Crystal record: K2MgPbO4 (F-43m)

K2MgPbO4 was built from K2MgSnO4 (F-43m; itself made from RbAlO2 by substitution) by replacing Sn by Pb.

VASP relaxed the cell in PBE, with PBE PAW potentials (O, Mg, K_sv, Pb_d), a 520 eV cutoff, Gaussian smearing of 0.02 eV. That geometry also served for the hybrid HSE06@PBE (GPAW) and mBJ (VASP). A copy was also relaxed with the machine-learned potential MACE-MPA-0.

Computing times, on virtual CPUs of a shared server
Method | k-points | One run
PBE (VASP) | 5×5×5 | not given
mBJ (VASP) | 5×5×5 | not given
HSE06@PBE (GPAW) | 3×3×3 | 1.9 min on 4 CPUs
MACE-MPA-0 | n/a | under 1 s on 1 CPU
One run is the wall time to compute the 8-atom cell from scratch, at fixed geometry with those k-points, plus any analysis of its bands, orbitals and charges, which differs between methods.

A machine-learned potential finds that this structure, once disturbed, distorts and gains at least 264 meV per atom. Spin-orbit coupling is left out of the properties listed below, though the crystal holds Pb.

Property | Method and value
Band gap (eV) | PBE gives 1.19, HSE06@PBE gives 2.73, mBJ gives 3.14
Formation energy (eV/atom) | PBE gives −1.317, MACE-MPA-0 gives −1.486
Volume per atom (Å³) | PBE gives 23.64, MACE-MPA-0 gives 24.05
Harmonic-mean electron mass (m_e) | PBE gives 0.349, mBJ gives 0.584

In PBE the gap is direct; the valence edge is mainly O p.

At 0 K, MACE-MPA-0 finds it unstable, with imaginary vibration at the zone centre (down to 167i cm⁻¹).

The crystal is cubic (F-43m). Its primitive cell in extended XYZ format, in Å:
8
Lattice="0 4.5561 4.5561 4.5561 0 4.5561 4.5561 4.5561 0" pbc="T T T"
O 8.012 8.012 8.012
O 8.012 5.657 5.657
O 5.657 8.012 5.657
O 5.657 5.657 8.012
Mg 0 0 0
K 2.278 2.278 2.278
K 4.556 4.556 4.556
Pb 6.834 6.834 6.834